Hf5NbC3N3 (P3m1)

This crystal was modelled from Ti5NbC3N3 (P3m1; itself made from TiN by substitution) by replacing Ti by Hf.

Method
PBE: plane-wave DFT (VASP), gave the structure
MACE-MPA-0: machine-learned potential, relaxed for itself

Computing times, on virtual CPUs of a shared server
Method | k-points | One run
PBE (VASP) | 11×11×2 | 4.3 min on 2 CPUs
r2SCAN (VASP) | 11×11×2 | 4.5 min on 6 CPUs
MACE-MPA-0 | n/a | under 1 s on 1 CPU
One run is the wall time to compute the 12-atom cell from scratch, at fixed geometry with those k-points, plus any analysis of its bands, orbitals and charges, which differs between methods.

The density of states is a broadened average over interpolated bands, and can be 20% or more from the value at the Fermi level itself. The formation energy's elemental references include diamond-cubic C.

Structure
The crystal is trigonal (P3m1). Its primitive cell in extended XYZ format, in Å:
12
Lattice="2.8 1.6166 0 -2.8 1.6166 0 0 0 15.8189" pbc="T T T"
C 0 0 3.992
C 0.933 1.617 9.181
C -0.933 1.617 14.487
N 0.933 1.617 1.334
N -0.933 1.617 6.617
N 0 0 11.829
Hf 0 0 15.8
Hf -0.933 1.617 2.677
Hf 0.933 1.617 5.309
Hf -0.933 1.617 10.461
Hf 0.933 1.617 13.188
Nb 0 0 7.947

Properties
Formation energy (eV/atom): PBE gives −1.348, MACE-MPA-0 gives −1.373
Volume per atom (Å³): PBE gives 11.93, MACE-MPA-0 gives 11.83
Bulk modulus (GPa): MACE-MPA-0 gives 269
Density of states within 0.4 eV of E_F (states/eV per atom): PBE gives 0.26

It has no band gap in PBE, and the states at the Fermi level are mainly Hf d and Nb d.

Stability
At 0 K, MACE-MPA-0 finds no imaginary vibration in a supercell of 48 atoms.